Relaxed structures: YTaO4

In YTaO4, every Y atom was replaced by La or Lu. Each began in the structure of YTaO4, and the atoms and the lattice relaxed within its symmetry.

LuTaO4 (P2/c), relaxed in PBE (VASP):
{"group": "P2/c", "cell": {"a": 5.006, "b": 5.755, "c": 5.248, "beta": 93.29}, "sites": [["Lu", "2e", 0, 0.1949, 0.25], ["O", "4g", 0.2404, 0.112, 0.6029], ["O", "4g", 0.2844, 0.4038, 0.0468], ["Ta", "2f", 0.5, 0.321, 0.75]]}

LaTaO4 (P2/c), held on the lattice of YTaO4, relaxed in PBE (VASP):
{"group": "P2/c", "cell": {"a": 5.148, "b": 5.539, "c": 5.335, "beta": 96.46}, "sites": [["La", "2e", 0, 0.2355, 0.25], ["O", "4g", 0.2627, 0.083, 0.6039], ["O", "4g", 0.2718, 0.4428, 0.9882], ["Ta", "2f", 0.5, 0.3104, 0.75]]}
